Crystal record: WTiC (Pna21)

This crystal was modelled from WMoC (Pna21; itself made from W2C by substitution) by replacing Mo by Ti.

How was it computed?
VASP relaxed the cell in r2SCAN, with PBE PAW potentials (C, Ti_sv, W_sv), a 520 eV cutoff, Gaussian smearing of 0.1 eV. A copy was also relaxed with PBE (GPAW) and the machine-learned potential PET-OMat-S.

Computing times, on virtual CPUs of a shared server
Method | k-points | One run
r2SCAN (VASP) | 7×6×7 | not given
r2SCAN (GPAW) | 7×6×7 | 5.1 min on 8 CPUs
PBE (GPAW) | 7×6×7 | 3.4 min on 6 CPUs
PET-OMat-S | n/a | under 1 s on 1 CPU
One run is the wall time to compute the 12-atom cell from scratch, at fixed geometry with those k-points, plus any analysis of its bands, orbitals and charges, which differs between methods.

The density of states is a broadened average over interpolated bands, and can be 20% or more from the value at the Fermi level itself. The formation energy's elemental references include diamond-cubic C.

Where are the atoms?
The crystal is orthorhombic (Pna21). Its primitive cell in POSCAR format:
WTiC
1.0
5.2417 0 0
0 6.0361 0
0 0 4.7506
C Ti W
4 4 4
Direct
0.2527 0.6267 0.4991
0.7473 0.3733 0.9991
0.7527 0.8733 0.4991
0.2473 0.1267 0.9991
0.9247 0.6307 0.7568
0.0753 0.3693 0.2568
0.4247 0.8693 0.7568
0.5753 0.1307 0.2568
0.4182 0.3691 0.7441
0.5818 0.6309 0.2441
0.9182 0.1309 0.7441
0.0818 0.8691 0.2441

What is known of its stability?
At 0 K, PET-OMat-S finds no imaginary vibration in a supercell of 48 atoms.

What does the calculation predict?
Method | Formation energy (eV/atom) | Volume per atom (Å³) | Bulk modulus (GPa) | Density of states within 0.4 eV of E_F (states/eV per atom)
r2SCAN | −0.543 | 12.53 | n/a | 0.40
PBE | −0.506 | 12.61 | n/a | 0.45
PET-OMat-S | −0.476 | 12.64 | 245 | n/a

It has no band gap in r2SCAN, and the states at the Fermi level are mainly Ti d and W d.